Relaxed structures: LiFeMnO4

In LiFeMnO4, every Li atom was replaced by Na, Cu or Ag. Each began in the structure of LiFeMnO4, and the atoms and the lattice relaxed within its symmetry.

LiFeMnO4 (Imma), spin-polarized, relaxed in PBE (VASP):
{"group": "Imma", "cell": {"a": 5.655, "b": 5.725, "c": 8.618}, "sites": [["Fe", "4d", 0.25, 0.25, 0.75], ["Li", "4e", 0, 0.25, 0.3644], ["Mn", "4a", 0, 0, 0], ["O", "8h", 0, 0.027, 0.7752], ["O", "8i", 0.2244, 0.25, 0.0014]]}
